Trigonal RuCo3Ni2 from first principles

The starting structure is that of Co (P6_3/mmc), with 1/6 of the Co replaced by Ru and 1/3 of the Co replaced by Ni in one ordered arrangement.

How was it computed?
PBEsol: plane-wave DFT, gave the structure
PET-OMat-S: machine-learned potential, relaxed for itself

Computing times, on virtual CPUs of a shared Intel Xeon (Granite Rapids) server
Method | k-points | One run
PBEsol | 16×16×3 | 46 s on 8 CPUs
PET-OMat-S | n/a | under 1 s on 1 CPU
One run is the wall time to compute the 6-atom cell from scratch, at fixed geometry with those k-points, plus any analysis of its bands, orbitals and charges, which differs between methods.

The density of states is a broadened average over interpolated bands, and can be 20% or more from the value at the Fermi level itself. Bulk RuCo3Ni2 was computed with parallel spins. At its relaxed geometry under PBEsol, the lower of two antiparallel starts ends within 15 meV per magnetic atom, so the true order is left open.

Where are the atoms?
data_RuCo3Ni2
_symmetry_space_group_name_H-M 'P3m1'
_symmetry_Int_Tables_number 156
_cell_length_a 2.526
_cell_length_b 2.526
_cell_length_c 11.953
_cell_angle_alpha 90
_cell_angle_beta 90
_cell_angle_gamma 120
loop_
_atom_site_label
_atom_site_fract_x
_atom_site_fract_y
_atom_site_fract_z
Co1 0.6667 0.3333 0.2444
Co2 0.6667 0.3333 0.5905
Co3 0.3333 0.6667 0.752
Ni1 0.3333 0.6667 0.0816
Ni2 0.6667 0.3333 0.915
Ru1 0.3333 0.6667 0.4165

What is known of its stability?
At 0 K, PET-OMat-S finds no imaginary vibration at the zone centre. In PBEsol it is unstable against its elements.

What does the calculation predict?
Formation energy (eV/atom): PBEsol gives 0.088, PET-OMat-S gives 0.087
Spin moment per atom (μB): PBEsol gives 0.94
Volume per atom (Å³): PBEsol gives 11.01, PET-OMat-S gives 11.47
Bulk modulus (GPa): PET-OMat-S gives 195
Density of states at E_F (states/eV per atom): PBEsol gives 1.14

It has no band gap in PBEsol, and the states at the Fermi level are mainly Co d and Ni d.